Computed properties of TlGaTeSe (Ima2)

This crystal was derived from TlGaTe2 (I4/mcm) by replacing 50% of the Te by Se in an ordered pattern.

How was it computed?
Our DFT code relaxed the cell in PBEsol, with our DFT code's soft PAW datasets, plane waves to 420 eV, Gaussian smearing of 0.02 eV. That geometry also served for G0W0@PBE (VASP). A copy was also relaxed with the machine-learned potential SevenNet-l3i5.

Computing times, on virtual CPUs of a shared Intel Xeon (Granite Rapids) server
Method | k-points | One run
PBEsol (our DFT code) | 5×5×5 | 1.7 min on 1 CPU
r2SCAN (our DFT code) | 5×5×5 | 76 s on 1 CPU
PBE0 (VASP) | 3×3×3 | not given
G0W0@PBE (VASP) | 2×2×2 | not given
SevenNet-l3i5 | n/a | under 1 s on 1 CPU
One run is the wall time to compute the 8-atom cell from scratch, at fixed geometry with those k-points, plus any analysis of its bands, orbitals and charges, which differs between methods.

The G0W0@PBE gap is rough, as its k-mesh is coarse. Spin-orbit coupling is left out of the properties listed below, though the crystal holds Te and Tl.

Where are the atoms?
The crystal is orthorhombic (Ima2). Its primitive cell in extended XYZ format, in Å:
8
Lattice="-4.1072 4.0896 3.2766 4.1072 -4.0896 3.2766 4.1072 4.0896 -3.2766" pbc="T T T"
Ga 0 4.019 1.638
Ga 4.107 -0.07 1.638
Te 1.451 5.506 0
Te 2.656 1.416 0
Se 1.297 2.747 3.277
Se 2.81 -1.343 3.277
Tl 4.107 4.086 -1.638
Tl 4.107 4.086 1.638

Ga has 2 Se at 2.45 and 2 Te at 2.65 Å.

What does the calculation predict?
Property | PBEsol | G0W0@PBE | SevenNet-l3i5
Band gap (eV) | 0.19 | 0.78 | n/a
Formation energy (eV/atom) | −0.420 | n/a | −0.475
Volume per atom (Å³) | 27.52 | n/a | 30.32

The PBEsol gap is so narrow that the bands may be crossed or inverted.

What is known of its stability?
At 0 K, PBEsol finds a vibration that is very soft or unstable, though local-orbital WC in the program SIESTA finds no imaginary vibration at the zone centre. Its PBEsol energy of mixing from TlGaTe2 and TlGaSe2 in the I4/mcm structure is +12 meV/atom.